Relaxed structures: Y2CF2

The outermost plane of Y on both faces of a (11-20) film of Y2CF2 was replaced by Sc, Lu or Bi. The film has 20 atoms in its cell. They relaxed, at the in-plane lattice that an earlier step gave it.

A (11-20) film of Y2CF2, about 7 Å thick (on the ordered crystal's own axes), relaxed in PBEsol:
20
Lattice="6.3279 0 0 0 6.2812 0 0 0 18.4399" pbc="T T F"
F 2.545 1.057 6.455
F 3.783 5.224 6.455
Y 4.914 1.187 6.667
Y 1.413 5.094 6.667
C 0 3.141 6.75
C 0 0 8.123
Y 1.378 2.029 8.185
Y 4.95 4.252 8.185
F 3.89 2.128 8.357
F 2.438 4.154 8.357
F 2.438 1.013 10.083
F 3.89 5.268 10.083
Y 4.95 1.112 10.255
C 0 3.141 10.317
Y 1.378 5.17 10.255
C 0 0 11.69
Y 1.413 1.953 11.773
Y 4.914 4.328 11.773
F 3.783 2.084 11.985
F 2.545 4.198 11.985

A (11-20) film of Y2CF2, about 7 Å thick (on the ordered crystal's own axes), with Sc for the outermost Y, relaxed in PBEsol:
20
Lattice="6.3279 0 0 0 6.2812 0 0 0 18.5293" pbc="T T F"
F 2.977 1.353 6.464
F 3.351 4.928 6.464
Sc 5.066 1.413 6.812
Sc 1.261 4.869 6.812
C 0 3.141 6.873
C 0 0 7.863
Y 1.515 1.887 8.082
Y 4.813 4.394 8.082
F 4.034 2.213 8.506
F 2.294 4.069 8.506
F 2.294 0.928 10.023
F 4.034 5.353 10.023
Y 4.813 1.253 10.448
Y 1.515 5.028 10.448
C 0 3.141 10.666
C 0 0 11.656
Sc 1.261 1.728 11.718
Sc 5.066 4.553 11.718
F 3.351 1.788 12.065
F 2.977 4.493 12.065

A (11-20) film of Y2CF2, about 7 Å thick (on the ordered crystal's own axes), with Lu for the outermost Y, relaxed in PBEsol:
20
Lattice="6.3279 0 0 0 6.2812 0 0 0 18.5293" pbc="T T F"
F 2.718 1.175 6.503
F 3.61 5.106 6.503
Lu 4.979 1.265 6.747
Lu 1.349 5.017 6.747
C 0 3.141 6.808
C 0 0 8.095
Y 1.415 1.99 8.19
Y 4.912 4.291 8.19
F 3.945 2.153 8.438
F 2.383 4.128 8.438
F 2.383 0.987 10.091
F 3.945 5.294 10.091
Y 4.912 1.15 10.339
Y 1.415 5.131 10.339
C 0 3.141 10.435
C 0 0 11.721
Lu 1.349 1.876 11.782
Lu 4.979 4.405 11.782
F 3.61 1.965 12.026
F 2.718 4.316 12.026

A (11-20) film of Y2CF2, about 7 Å thick (on the ordered crystal's own axes), with Bi for the outermost Y, relaxed in PBEsol:
20
Lattice="6.3279 0 0 0 6.2812 0 0 0 18.5293" pbc="T T F"
Bi 5.216 1.432 5.457
Bi 1.112 4.849 5.457
C 0 3.141 6.122
C 0 0 6.707
F 3.114 1.612 7.004
F 3.214 4.669 7.004
Y 1.163 1.797 7.736
Y 5.165 4.484 7.736
F 5.27 2.389 8.832
F 1.058 3.892 8.832
F 1.058 0.751 9.698
F 5.27 5.53 9.698
Y 5.165 1.343 10.793
Y 1.163 4.938 10.793
F 3.214 1.528 11.525
F 3.114 4.753 11.525
C 0 3.141 11.823
C 0 0 12.407
Bi 1.112 1.708 13.073
Bi 5.216 4.573 13.073
